Relaxed structures: Ga2O3

In Ga2O3, every Ga atom was replaced by Al, In or Gd. Each began in the structure of Ga2O3, and the atoms and the lattice relaxed within its symmetry.

Gd2O3 (C2/m), spin-polarized, relaxed in PBE (VASP):
{"group": "C2/m", "cell": {"a": 6.487, "b": 3.742, "c": 5.96, "beta": 90.05}, "sites": [["Gd", "4i", 0.1664, 0.5, 0.7487], ["O", "2c", 0, 0, 0.5], ["O", "4i", 0.1666, 0.5, 0.1453]]}

Al2O3 (C2/m), held on the lattice of Ga2O3, relaxed in PBE (VASP):
{"group": "C2/m", "cell": {"a": 12.469, "b": 3.088, "c": 5.883, "beta": 103.68}, "sites": [["Al", "4i", 0.0873, 0, 0.796], ["Al", "4i", 0.1562, 0.5, 0.3158], ["O", "4i", 0.0076, 0.5, 0.7412], ["O", "4i", 0.1507, 0, 0.1106], ["O", "4i", 0.1758, 0, 0.5757]]}
